SnCdHg2Se4 (I-42m)

SnCdHg2Se4 was built from SnHg3Se4 (I-42m) by replacing 33.3% of the Hg by Cd in an ordered pattern.

Method
HSE06: hybrid DFT (VASP), gave the structure
r2SCAN: meta-GGA DFT (VASP), relaxed for itself
PET-MAD-S 1.6: machine-learned potential, relaxed for itself
SCAN: meta-GGA DFT (VASP), at the HSE06 geometry

Computing times, on virtual CPUs of a shared AMD EPYC server
Method | k-points | One run
HSE06 (VASP) | 3×3×3 | 5.8 min on 12 CPUs
r2SCAN (VASP) | 6×6×6 | 4.8 min on 2 CPUs
SCAN (VASP) | 6×6×6 | 10 min on 1 CPU
CAM-B3LYP (VASP) | 3×3×3 | 6.7 min on 8 CPUs
PET-MAD-S 1.6 | n/a | under 1 s on 1 CPU
One run is the wall time to compute the 8-atom cell from scratch, at fixed geometry with those k-points, plus any analysis of its bands, orbitals and charges, which differs between methods. Semilocal runs correct the energies, forces and stresses of HSE06 (VASP) for a coarse k-mesh, and a single run's time leaves them out.

Spin-orbit coupling is left out of the properties listed below, though the crystal holds Hg. The HSE06 k-mesh is coarse, which can put its gap about 0.05 eV off.

Structure
data_SnCdHg2Se4
_symmetry_space_group_name_H-M 'I-42m'
_symmetry_Int_Tables_number 121
_cell_length_a 6.337
_cell_length_b 6.337
_cell_length_c 12.553
_cell_angle_alpha 90
_cell_angle_beta 90
_cell_angle_gamma 90
loop_
_atom_site_label
_atom_site_fract_x
_atom_site_fract_y
_atom_site_fract_z
Se1 0.2645 0.2645 0.3693
Sn1 0 0 0.5
Cd1 0 0 0
Hg1 0 0.5 0.25

Cd has 4 Se at 2.67 Å; Sn has 4 Se at 2.88 Å; Hg has 4 Se at 2.70 Å.

Properties
Property | HSE06 | r2SCAN | PET-MAD-S 1.6 | SCAN
Band gap (eV) | 0.75 | 0.29 | n/a | 0.23
Formation energy (eV/atom) | −0.349 | −0.316 | −0.324 | n/a
Volume per atom (Å³) | 31.51 | 31.49 | 31.51 | n/a

In HSE06 the gap is indirect.

Stability
At 0 K, PET-MAD-S 1.6 finds almost no stiffness against one strain.